Relaxed structures: Sr2ZnAl3

In Sr2ZnAl3, one Sr atom in 8 (site 2 of 2) was replaced by Ca, Ba or La. All runs used one cell of 24 atoms, in which the atoms and the lattice relaxed.

Sr2ZnAl3 (Cm), relaxed in r2SCAN:
{"group": "Cm", "cell": {"a": 11.139, "b": 4.717, "c": 7.866, "beta": 134.28}, "sites": [["Al", "2a", 0.2125, 0.5, 0.0292], ["Al", "2a", 0.2176, 0.5, 0.399], ["Al", "2a", 0.3918, 0, 0.2118], ["Sr", "2a", 0.0004, 0, 0.0004], ["Sr", "2a", 0.1048, 0, 0.6081], ["Zn", "2a", 0.3866, 0, 0.5703]]}

Sr2ZnAl3 (Cm), relaxed in HSE06:
{"group": "Cm", "cell": {"a": 11.175, "b": 4.731, "c": 7.858, "beta": 134.06}, "sites": [["Al", "2a", 0.2146, 0.5, 0.0317], ["Al", "2a", 0.2164, 0.5, 0.3993], ["Al", "2a", 0.3921, 0, 0.2094], ["Sr", "2a", 0.0021, 0, 0.0017], ["Sr", "2a", 0.1027, 0, 0.606], ["Zn", "2a", 0.3858, 0, 0.5706]]}

Ca substituting for Sr (site 2 of 2) in Sr2ZnAl3 (Cm), 1 in 8, relaxed in r2SCAN:
24
Lattice="-5.4599 4.6933 5.5965 5.4599 4.6933 -5.5965 -5.6408 -4.6933 -5.6129" pbc="T T T"
Al -0.343 0 -7.838
Al -3.288 -2.323 -6.822
Al -3.288 2.323 -6.822
Al -2.289 0 -5.776
Sr -0.085 2.368 -5.591
Sr -3.395 -2.343 -3.412
Sr -3.395 2.343 -3.412
Ca 2.215 4.693 -3.363
Zn -6.749 -2.368 -3.218
Zn -1.174 0 -3.187
Zn -6.749 2.368 -3.218
Zn -1.13 4.693 -3.232
Al -5.802 0 -2.258
Al -0.232 2.359 -2.244
Al -0.232 7.028 -2.244
Al -3.183 4.693 -1.194
Al -3.225 0 -1.137
Al -7.76 0 -0.196
Al -2.207 2.338 -0.149
Al -2.207 7.049 -0.149
Sr -0.005 0 -0.005
Sr -5.545 2.326 0.006
Sr 0.002 4.693 -0.012
Sr -3.308 4.693 2.188

Ca substituting for Sr (site 2 of 2) in Sr2ZnAl3 (Cm), 1 in 8, relaxed in PBEsol:
24
Lattice="-5.3999 4.6636 5.5361 5.3999 4.6636 -5.5361 -5.5595 -4.6636 -5.5335" pbc="T T T"
Al -0.327 0 -7.741
Al -3.226 -2.31 -6.734
Al -3.226 2.31 -6.734
Al -2.243 0 -5.674
Sr -0.066 2.353 -5.521
Sr -3.359 -2.329 -3.371
Sr -3.359 2.329 -3.371
Ca 2.178 4.664 -3.335
Zn -6.66 -2.352 -3.171
Zn -1.163 0 -3.15
Zn -6.66 2.352 -3.171
Zn -1.115 4.664 -3.198
Al -5.729 0 -2.224
Al -0.231 2.343 -2.218
Al -0.231 6.984 -2.218
Al -3.131 4.664 -1.184
Al -3.175 0 -1.129
Al -7.658 0 -0.155
Al -2.174 2.324 -0.125
Al -2.174 7.003 -0.125
Sr 0 0 -0.004
Sr -5.466 2.31 0.015
Sr 0.01 4.664 -0.013
Sr -3.282 4.664 2.16

Ca substituting for Sr (site 2 of 2) in Sr2ZnAl3 (Cm), 1 in 8, relaxed in HSE06:
24
Lattice="-5.4573 4.7104 5.5922 5.4573 4.7104 -5.5922 -5.6799 -4.7104 -5.6494" pbc="T T T"
Al -0.356 0 -7.861
Al -3.34 -2.334 -6.835
Al -3.34 2.334 -6.835
Al -2.328 0 -5.814
Sr -0.118 2.374 -5.616
Sr -3.407 -2.352 -3.422
Sr -3.407 2.352 -3.422
Ca 2.207 4.71 -3.357
Zn -6.771 -2.376 -3.252
Zn -6.771 2.376 -3.252
Zn -1.177 0 -3.203
Zn -1.137 4.71 -3.247
Al -5.812 0 -2.288
Al -0.225 2.365 -2.254
Al -0.225 7.056 -2.254
Al -3.213 4.71 -1.197
Al -3.257 0 -1.139
Al -7.793 0 -0.238
Al -2.224 2.347 -0.175
Al -2.224 7.074 -0.175
Sr -0.016 0 -0.011
Sr -5.575 2.336 -0.024
Sr -0.01 4.71 -0.02
Sr -3.296 4.71 2.195

Ba substituting for Sr (site 2 of 2) in Sr2ZnAl3 (Cm), 1 in 8, relaxed in r2SCAN:
24
Lattice="-5.5343 4.7399 5.6907 5.5343 4.7399 -5.6907 -5.6363 -4.7399 -5.6282" pbc="T T T"
Al -0.267 0 -7.92
Al -3.249 -2.384 -6.826
Al -3.249 2.384 -6.826
Al -2.264 0 -5.807
Sr -0.056 2.346 -5.673
Sr -5.639 0 -5.619
Sr -5.628 4.74 -5.618
Ba 2.121 4.74 -3.515
Sr -3.392 -2.374 -3.429
Sr -3.392 2.374 -3.429
Zn -6.73 -2.353 -3.178
Zn -1.164 0 -3.247
Zn -6.73 2.353 -3.178
Zn -1.226 4.74 -3.17
Al -5.785 0 -2.204
Al -0.235 2.352 -2.241
Al -0.235 7.128 -2.241
Al -3.15 0 -1.246
Al -3.228 4.74 -1.17
Al -2.197 2.381 -0.17
Al -2.197 7.099 -0.17
Al -7.781 0 -0.097
Sr -5.59 2.394 0.017
Sr -3.333 4.74 2.242

Ba substituting for Sr (site 2 of 2) in Sr2ZnAl3 (Cm), 1 in 8, relaxed in PBEsol:
24
Lattice="-5.476 4.7101 5.6272 5.476 4.7101 -5.6272 -5.5359 -4.7101 -5.5255" pbc="T T T"
Al -0.249 0 -7.804
Al -3.167 -2.366 -6.73
Al -3.167 2.366 -6.73
Al -2.205 0 -5.698
Sr -0.023 2.332 -5.587
Sr -5.526 0 -5.511
Sr -5.513 4.71 -5.512
Ba 2.087 4.71 -3.481
Sr -3.346 -2.358 -3.375
Sr -3.346 2.358 -3.375
Zn -1.14 0 -3.2
Zn -6.636 -2.34 -3.116
Zn -6.636 2.34 -3.116
Zn -1.205 4.71 -3.127
Al -0.228 2.339 -2.208
Al -0.228 7.081 -2.208
Al -5.702 0 -2.15
Al -3.091 0 -1.217
Al -3.168 4.71 -1.148
Al -2.157 2.364 -0.131
Al -2.157 7.056 -0.131
Al -7.659 0 -0.05
Sr -5.499 2.378 0.041
Sr -3.308 4.71 2.211

Ba substituting for Sr (site 2 of 2) in Sr2ZnAl3 (Cm), 1 in 8, relaxed in HSE06:
24
Lattice="-5.5301 4.7524 5.6843 5.5301 4.7524 -5.6843 -5.6782 -4.7524 -5.6667" pbc="T T T"
Al -0.284 0 -7.948
Al -3.304 -2.389 -6.847
Al -3.304 2.389 -6.847
Al -2.304 0 -5.852
Sr -0.091 2.353 -5.696
Ba 2.137 4.752 -3.499
Sr -3.407 -2.38 -3.44
Sr -3.407 2.38 -3.44
Zn -1.172 0 -3.259
Zn -6.758 -2.36 -3.218
Zn -6.758 2.36 -3.218
Zn -1.226 4.752 -3.187
Al -5.803 0 -2.233
Al -0.228 2.364 -2.25
Al -0.228 7.141 -2.25
Al -3.185 0 -1.247
Al -3.258 4.752 -1.171
Al -2.215 2.386 -0.193
Al -2.215 7.119 -0.193
Al -7.82 0 -0.146
Sr -0.005 0 0
Sr -5.621 2.399 -0.011
Sr -0.015 4.752 0.006
Sr -3.328 4.752 2.247

La substituting for Sr (site 2 of 2) in Sr2ZnAl3 (Cm), 1 in 8, relaxed in r2SCAN:
24
Lattice="-5.4884 4.7165 5.6305 5.4884 4.7165 -5.6305 -5.6024 -4.7165 -5.5811" pbc="T T T"
Al -0.283 0 -7.849
Al -3.246 -2.351 -6.801
Al -3.246 2.351 -6.801
Al -2.26 0 -5.77
Sr -5.6 0 -5.569
Sr -0.07 2.35 -5.62
Sr -3.37 -2.356 -3.395
Sr -3.37 2.356 -3.395
La 2.217 4.716 -3.382
Zn -6.722 -2.358 -3.178
Zn -1.162 0 -3.183
Zn -6.722 2.358 -3.178
Zn -1.136 4.716 -3.208
Al -5.776 0 -2.204
Al -0.207 2.377 -2.238
Al -0.207 7.056 -2.238
Al -3.179 4.716 -1.18
Al -3.2 0 -1.135
Al -7.734 0 -0.133
Al -2.199 2.349 -0.127
Al -2.199 7.084 -0.127
Sr -11.081 0 0.041
Sr -5.558 2.367 0.01
Sr -3.326 4.716 2.202

La substituting for Sr (site 2 of 2) in Sr2ZnAl3 (Cm), 1 in 8, relaxed in PBEsol:
24
Lattice="-5.4248 4.685 5.564 5.4248 4.685 -5.564 -5.5224 -4.685 -5.5004" pbc="T T T"
Al -0.272 0 -7.75
Al -3.186 -2.336 -6.711
Al -3.186 2.336 -6.711
Al -2.219 0 -5.671
Sr -5.51 0 -5.488
Sr -0.054 2.334 -5.547
Sr -3.334 -2.341 -3.352
Sr -3.334 2.341 -3.352
La 2.177 4.685 -3.353
Zn -1.119 4.685 -3.169
Zn -6.634 -2.344 -3.129
Zn -1.152 0 -3.144
Zn -6.634 2.344 -3.129
Al -5.702 0 -2.172
Al -0.207 2.362 -2.213
Al -0.207 7.008 -2.213
Al -3.123 4.685 -1.167
Al -3.147 0 -1.122
Al -7.632 0 -0.1
Al -2.167 2.333 -0.103
Al -2.167 7.037 -0.103
Sr -5.479 2.351 0.017
Sr -10.93 0 0.056
Sr -3.297 4.685 2.17

La substituting for Sr (site 2 of 2) in Sr2ZnAl3 (Cm), 1 in 8, relaxed in HSE06:
24
Lattice="-5.4868 4.7281 5.628 5.4868 4.7281 -5.628 -5.6358 -4.7281 -5.6126" pbc="T T T"
Al -0.298 0 -7.868
Al -3.288 -2.357 -6.82
Al -3.288 2.357 -6.82
Al -2.291 0 -5.804
Sr -5.643 0 -5.604
Sr -0.096 2.356 -5.64
Sr -3.383 -2.362 -3.405
Sr -3.383 2.362 -3.405
La 2.223 4.728 -3.372
Zn -6.745 -2.363 -3.209
Zn -1.169 0 -3.192
Zn -6.745 2.363 -3.209
Zn -1.143 4.728 -3.224
Al -5.789 0 -2.226
Al -0.199 2.385 -2.245
Al -0.199 7.072 -2.245
Al -3.204 4.728 -1.183
Al -3.228 0 -1.136
Al -7.762 0 -0.174
Al -2.213 2.353 -0.147
Al -2.213 7.103 -0.147
Sr -5.583 2.372 -0.012
Sr -3.321 4.728 2.206
Sr -5.484 4.728 5.615
